Relaxed structures: Co2IrNiAs2

Biaxial strain was applied to Co2IrNiAs2 in the (0001) plane. Positive strain is tensile. Indices refer to the conventional cell of the ordered crystal (P-62m). The atoms and the rest of the lattice relaxed, so that the only stress is the imposed one.

Co2IrNiAs2 (P-62m), -2% biaxial strain in the (0001) plane, spin-polarized, relaxed in PBE (VASP):
{"group": "P-62m", "cell": {"a": 6.296, "c": 6.905}, "sites": [["As", "2c", "1/3", "2/3", 0], ["As", "2d", "1/3", "2/3", 0.5], ["As", "2e", 0, 0, 0.2325], ["Co", "6i", 0, 0.6132, 0.2244], ["Ir", "3g", 0, 0.2657, 0.5], ["Ni", "3f", 0, 0.2721, 0]]}

Co2IrNiAs2 (P-62m), -1% biaxial strain in the (0001) plane, spin-polarized, relaxed in PBE (VASP):
{"group": "P-62m", "cell": {"a": 6.36, "c": 6.764}, "sites": [["As", "2c", "1/3", "2/3", 0], ["As", "2d", "1/3", "2/3", 0.5], ["As", "2e", 0, 0, 0.2313], ["Co", "6i", 0, 0.6169, 0.2201], ["Ir", "3g", 0, 0.2681, 0.5], ["Ni", "3f", 0, 0.2759, 0]]}

Co2IrNiAs2 (P-62m), +1% biaxial strain in the (0001) plane, spin-polarized, relaxed in PBE (VASP):
{"group": "P-62m", "cell": {"a": 6.489, "c": 6.503}, "sites": [["As", "2c", "1/3", "2/3", 0], ["As", "2d", "1/3", "2/3", 0.5], ["As", "2e", 0, 0, 0.2304], ["Co", "6i", 0, 0.6234, 0.2151], ["Ir", "3g", 0, 0.2749, 0.5], ["Ni", "3f", 0, 0.2825, 0]]}

Co2IrNiAs2 (P-62m), +2% biaxial strain in the (0001) plane, spin-polarized, relaxed in PBE (VASP):
{"group": "P-62m", "cell": {"a": 6.553, "c": 6.368}, "sites": [["As", "2c", "1/3", "2/3", 0], ["As", "2d", "1/3", "2/3", 0.5], ["As", "2e", 0, 0, 0.2312], ["Co", "6i", 0, 0.6267, 0.2144], ["Ir", "3g", 0, 0.28, 0.5], ["Ni", "3f", 0, 0.2859, 0]]}

Co2IrNiAs2 (P-62m), +2% biaxial strain in the (0001) plane, other dimensions held, spin-polarized, relaxed in PBE (VASP):
{"group": "P-62m", "cell": {"a": 6.553, "c": 6.631}, "sites": [["As", "2c", "1/3", "2/3", 0], ["As", "2d", "1/3", "2/3", 0.5], ["As", "2e", 0, 0, 0.2329], ["Co", "6i", 0, 0.6242, 0.213], ["Ir", "3g", 0, 0.2753, 0.5], ["Ni", "3f", 0, 0.2806, 0]]}
